Relaxed structures: HfSi3O8

One point defect at a time was put into HfSi3O8: O vacancy (site 3 of 3); Hf-on-Si antisite (site 1 of 2); Si vacancy (site 2 of 2). The perfect cell has 24 atoms. Its lattice was held, and the atoms relaxed.

A neutral O vacancy (site 3 of 3) in HfSi3O8 (C2/m), 24-atom cell, relaxed in PBEsol (VASP):
23
Lattice="0 5.7317 0 -4.1972 -2.8658 4.2665 4.3687 -2.8658 4.4383" pbc="T T T"
O -0.811 1.227 1.033
O -0.737 4.59 1.047
O 1.332 2.824 1.39
Si -1.98 -1.361 2.373
O -1.206 2.841 3.025
O 2.76 2.806 3.213
O 0.802 1.125 3.292
O 0.889 -1.283 3.372
Si -0.335 -0.121 3.963
Si -4.093 -2.83 4.367
Hf 0.445 2.76 4.365
Hf 4.019 0.039 4.538
O -0.755 1.194 5.136
O -0.681 -1.336 5.21
O -2.739 -2.885 5.452
O 1.818 0.149 5.63
O 1.55 -2.79 6.074
Si -2.031 -1.485 6.356
Si -2.029 1.373 6.368
Si 2.186 -1.214 6.598
O -1.195 -2.925 7.083
O 0.938 -1.252 7.817
O 0.948 -4.399 7.865

A neutral Hf-on-Si antisite (site 1 of 2) in HfSi3O8 (C2/m), 24-atom cell, relaxed in PBEsol (VASP):
24
Lattice="0 5.7317 0 -4.1972 -2.8658 4.2665 4.3687 -2.8658 4.4383" pbc="T T T"
O -0.917 1.182 0.973
O -0.681 4.539 1.136
O 1.224 2.626 1.372
Si -2.122 -1.43 2.311
Si -2.101 1.434 2.289
O -1.255 2.869 3.014
O -1.384 0.006 3.229
O 0.881 1.18 3.339
O 2.784 2.737 3.302
O 0.885 -1.172 3.5
O -3.396 1.565 3.488
Si 0.016 -0.004 4.296
Hf 0.452 2.841 4.305
Si 4.316 -2.834 4.432
Hf 3.936 0 4.537
O -0.485 1.276 5.236
O -2.812 -2.613 5.333
O -0.64 -1.26 5.284
O 1.745 0.037 5.627
O 1.475 -2.868 5.999
Hf -2.2 1.469 6.142
Si -2.001 -1.431 6.387
O -1.178 -2.742 7.099
O 0.806 -4.423 7.746

A neutral Si vacancy (site 2 of 2) in HfSi3O8 (C2/m), 24-atom cell, spin-polarized, relaxed in PBEsol (VASP):
23
Lattice="0 5.7317 0 -4.1972 -2.8658 4.2665 4.3687 -2.8658 4.4383" pbc="T T T"
O 1.354 2.865 1.488
Si -2.072 -1.436 2.242
Si -2.072 1.434 2.242
O -1.242 2.865 2.938
O -1.258 -0.001 3.102
O 2.629 2.865 3.147
O -3.278 -1.533 3.39
O 0.921 -1.172 3.387
O 0.921 1.171 3.387
O -3.278 1.532 3.39
Hf 0.427 2.865 4.233
Si 0.033 -0.001 4.329
Hf 4.289 -0.001 4.44
O -0.711 -1.311 5.21
O -0.711 1.31 5.21
O 3.328 -1.47 5.379
O 3.328 1.469 5.379
O -2.758 -2.866 5.534
O 1.384 -0.001 5.688
O 1.424 -2.866 5.982
Si -2 -1.498 6.38
Si -2 1.497 6.38
O -1.157 -2.866 7.136
